Relaxed structures: Sc2S3

Films of Sc2S3 with (100) faces were cut to different thicknesses. Each has the bulk's composition, and bare surfaces. The in-plane lattice was held at the bulk's, and all atoms relaxed.

Sc2S3 (Fddd), relaxed in GAM (VASP):
{"group": "Fddd", "origin": 2, "cell": {"a": 7.468, "b": 10.53, "c": 22.3}, "sites": [["S", "16e", 0.1124, 0.375, 0.875], ["S", "32h", 0.1145, 0.3675, 0.7047], ["Sc", "16g", 0.125, 0.125, 0.3724], ["Sc", "16g", 0.125, 0.125, 0.542]]}

The (100) surface of Sc2S3 (Fddd), 3.7 Å film, relaxed in HSE06 (our DFT code):
20
Lattice="10.4136 0 0 -5.2068 11.0444 0 0 0 14.9291" pbc="T T F"
S 5.665 3.622 5.752
S -0.458 7.423 5.752
S -0.287 3.501 6.137
S 5.494 7.544 6.137
S 0 0 6.71
Sc 7.755 3.539 6.86
Sc -2.548 7.506 6.86
Sc 4.883 5.377 7.089
Sc 0.324 5.667 7.089
S 5.207 0 7.187
S 2.603 5.522 7.742
Sc 2.927 0.145 7.84
Sc 2.28 10.899 7.84
Sc 0.055 1.984 8.069
Sc 5.151 9.061 8.069
S -2.603 5.522 8.219
S 8.098 2.022 8.793
S -2.891 9.023 8.793
S 2.146 1.901 9.177
S 3.061 9.144 9.177

The (100) surface of Sc2S3 (Fddd), 3.7 Å film, relaxed in PBEsol (GPAW):
20
Lattice="10.2724 0 0 -5.1362 10.9094 0 0 0 14.9291" pbc="T T F"
S 5.532 3.602 5.81
S -0.396 7.307 5.81
S -0.222 3.475 6.188
S 5.359 7.434 6.188
S 0 0 6.711
Sc 7.661 3.49 6.822
Sc -2.525 7.419 6.822
S 5.136 0 7.043
Sc 4.857 5.304 7.262
Sc 0.28 5.606 7.262
Sc 2.848 0.151 7.667
Sc 2.288 10.758 7.667
S 2.568 5.455 7.886
Sc 0.043 1.965 8.108
Sc 5.093 8.945 8.108
S -2.568 5.455 8.218
S 7.927 1.979 8.741
S -2.79 8.93 8.741
S 2.173 1.853 9.119
S 2.964 9.057 9.119

The (100) surface of Sc2S3 (Fddd), 3.7 Å film, relaxed in r2SCAN (our DFT code):
20
Lattice="10.4184 0 0 -5.2092 11.0567 0 0 0 14.9291" pbc="T T F"
S 5.641 3.622 5.816
S -0.432 7.434 5.816
S -0.284 3.536 6.151
S 5.493 7.521 6.151
S 0 0 6.672
Sc 7.759 3.547 6.88
Sc -2.55 7.51 6.88
S 5.209 0 7.124
Sc 4.899 5.379 7.184
Sc 0.31 5.678 7.184
Sc 2.915 0.149 7.745
Sc 2.294 10.907 7.745
S 2.605 5.528 7.806
Sc 0.055 1.982 8.049
Sc 5.154 9.075 8.049
S -2.605 5.528 8.257
S 8.097 1.992 8.778
S -2.888 9.064 8.778
S 2.173 1.906 9.113
S 3.036 9.151 9.113

The (100) surface of Sc2S3 (Fddd), 3.7 Å film, relaxed in GAM (VASP):
20
Lattice="10.5301 0 0 -5.2651 11.1512 0 0 0 14.9291" pbc="T T F"
S 5.738 3.593 5.889
S -0.473 7.559 5.889
S -0.395 3.599 6.108
S 5.66 7.553 6.108
S 0 0 6.583
Sc 7.824 3.595 7.006
Sc -2.558 7.556 7.006
Sc 4.919 5.432 7.067
Sc 0.346 5.719 7.067
S 5.265 0 7.293
S 2.633 5.576 7.636
Sc 2.978 0.143 7.862
Sc 0.074 1.981 7.924
Sc 5.191 9.171 7.924
Sc 2.287 11.008 7.862
S -2.633 5.576 8.346
S 8.292 1.977 8.821
S -3.027 9.174 8.821
S 2.16 1.983 9.041
S 3.105 9.168 9.041

The (100) surface of Sc2S3 (Fddd), 3.7 Å film, relaxed in r2SCAN+rVV10 (our DFT code):
20
Lattice="10.3678 0 0 -5.1839 11.0115 0 0 0 14.9291" pbc="T T F"
S 5.594 3.611 5.825
S -0.41 7.401 5.825
S -0.261 3.524 6.164
S 5.445 7.487 6.164
S 0 0 6.677
Sc 7.723 3.529 6.862
Sc -2.539 7.483 6.862
S 5.184 0 7.057
Sc 4.88 5.352 7.226
Sc 0.304 5.66 7.226
Sc 2.896 0.154 7.703
Sc 2.288 10.858 7.703
S 2.592 5.506 7.872
Sc 0.053 1.977 8.067
Sc 5.131 9.035 8.067
S -2.592 5.506 8.252
S 8.037 1.981 8.765
S -2.853 9.03 8.765
S 2.182 1.895 9.104
S 3.002 9.117 9.104
